Relaxed structures: Hf2CrN3

In Hf2CrN3, every Cr atom was replaced by Al, Mo or W. Each began in the structure of Hf2CrN3, and the atoms and the lattice relaxed within its symmetry.

Hf2CrN3 (Immm), spin-polarized, relaxed in HISS (doubtful):
{"group": "Immm", "cell": {"a": 3.133, "b": 4.544, "c": 9.421}, "sites": [["Cr", "2c", 0, 0, 0.5], ["Hf", "4i", 0, 0, 0.1602], ["N", "2b", 0, 0.5, 0.5], ["N", "4j", 0, 0.5, 0.1686]]}

Hf2AlN3 (Immm), relaxed in r2SCAN:
{"group": "Immm", "cell": {"a": 3.046, "b": 4.447, "c": 9.437}, "sites": [["Al", "2c", 0, 0, 0.5], ["Hf", "4i", 0, 0, 0.1666], ["N", "2b", 0, 0.5, 0.5], ["N", "4j", 0, 0.5, 0.1465]]}

Hf2AlN3 (Immm), relaxed in PBEsol:
{"group": "Immm", "cell": {"a": 3.04, "b": 4.428, "c": 9.395}, "sites": [["Al", "2c", 0, 0, 0.5], ["Hf", "4i", 0, 0, 0.1669], ["N", "2b", 0, 0.5, 0.5], ["N", "4j", 0, 0.5, 0.1474]]}

Hf2AlN3 (Immm), relaxed in HISS:
{"group": "Immm", "cell": {"a": 3.036, "b": 4.429, "c": 9.391}, "sites": [["Al", "2c", 0, 0, 0.5], ["Hf", "4i", 0, 0, 0.1658], ["N", "2b", 0, 0.5, 0.5], ["N", "4j", 0, 0.5, 0.1467]]}

Hf2AlN3 (Immm), relaxed in HSE06:
{"group": "Immm", "cell": {"a": 3.045, "b": 4.443, "c": 9.422}, "sites": [["Al", "2c", 0, 0, 0.5], ["Hf", "4i", 0, 0, 0.1659], ["N", "2b", 0, 0.5, 0.5], ["N", "4j", 0, 0.5, 0.1468]]}

Hf2WN3 (Immm), unstable to distortion according to a learned potential, relaxed in HSE06:
{"group": "Immm", "cell": {"a": 3.106, "b": 4.46, "c": 9.557}, "sites": [["Hf", "4i", 0, 0, 0.158], ["N", "2b", 0, 0.5, 0.5], ["N", "4j", 0, 0.5, 0.1716], ["W", "2c", 0, 0, 0.5]]}

Hf2WN3 (Immm), held on the lattice of Hf2CrN3, relaxed in r2SCAN:
{"group": "Immm", "cell": {"a": 3.125, "b": 4.481, "c": 9.36}, "sites": [["Hf", "4i", 0, 0, 0.1604], ["N", "2b", 0, 0.5, 0.5], ["N", "4j", 0, 0.5, 0.1711], ["W", "2c", 0, 0, 0.5]]}

Hf2WN3 (Immm), held on the lattice of Hf2CrN3, relaxed in PBEsol:
{"group": "Immm", "cell": {"a": 3.114, "b": 4.434, "c": 9.206}, "sites": [["Hf", "4i", 0, 0, 0.1631], ["N", "2b", 0, 0.5, 0.5], ["N", "4j", 0, 0.5, 0.1676], ["W", "2c", 0, 0, 0.5]]}

Hf2WN3 (Immm), held on the lattice of Hf2CrN3, relaxed in HSE06:
{"group": "Immm", "cell": {"a": 3.122, "b": 4.499, "c": 9.371}, "sites": [["Hf", "4i", 0, 0, 0.1602], ["N", "2b", 0, 0.5, 0.5], ["N", "4j", 0, 0.5, 0.1707], ["W", "2c", 0, 0, 0.5]]}
